Computed properties of Y2GeS (I-42d)

Y2GeS was built from In2GeS (I-42d) by replacing In by Y.

We optimised the atoms and lattice with plane-wave r2SCAN, keeping the symmetry. For comparison we relaxed it with the hybrid HSE06, PBEsol and the machine-learned potential PET-MAD-S 1.6.

Computing times, on virtual CPUs of a shared AMD EPYC server
Method | k-points | One run
r2SCAN | 9×9×9 | 2.6 min on 1 CPU
PBEsol | 9×9×9 | 92 s on 1 CPU
HSE06 | 9×9×9 | 56 s on 16 CPUs
PET-MAD-S 1.6 | n/a | under 1 s on 1 CPU
One run is the wall time to compute the 8-atom cell from scratch, at fixed geometry with those k-points, plus any analysis of its bands, orbitals and charges, which differs between methods.

A machine-learned potential finds that this structure, once disturbed, distorts and gains at least 276 meV per atom. The formation energy's elemental references include the S8 molecule.

Tetragonal, I-42d (No. 122), with a = 6.181 Å, c = 13.249 Å
S 4b (0, 0, 1/2)
Ge 4a (0, 0, 0)
Y 8d (1/4, 0.244, 0.3750)

Y has 2 Ge at 2.76 and 2 S at 2.72 Å.

Band gap (eV): r2SCAN gives 0.49, HSE06 gives 0.69, PBEsol gives 0.13
Formation energy (eV/atom): r2SCAN gives −1.207, HSE06 gives −1.142, PBEsol gives −0.973, PET-MAD-S 1.6 gives −1.192
Volume per atom (Å³): r2SCAN gives 31.63, HSE06 gives 31.65, PBEsol gives 30.50, PET-MAD-S 1.6 gives 31.83
Harmonic-mean electron mass (m_e): r2SCAN gives 2.110, HSE06 gives 1.478
Harmonic-mean hole mass (m_e): r2SCAN gives 0.99, HSE06 gives 0.90
Highest TO phonon at Γ (cm⁻¹): r2SCAN gives 261, PBEsol gives 273, PET-MAD-S 1.6 gives 255

In r2SCAN the gap is indirect; the valence edge is mainly Ge p and Y d; the conduction edge is mainly Y d.

At 0 K, r2SCAN finds no imaginary vibration at the zone centre, though PET-MAD-S 1.6 finds a vibration that is very soft or unstable.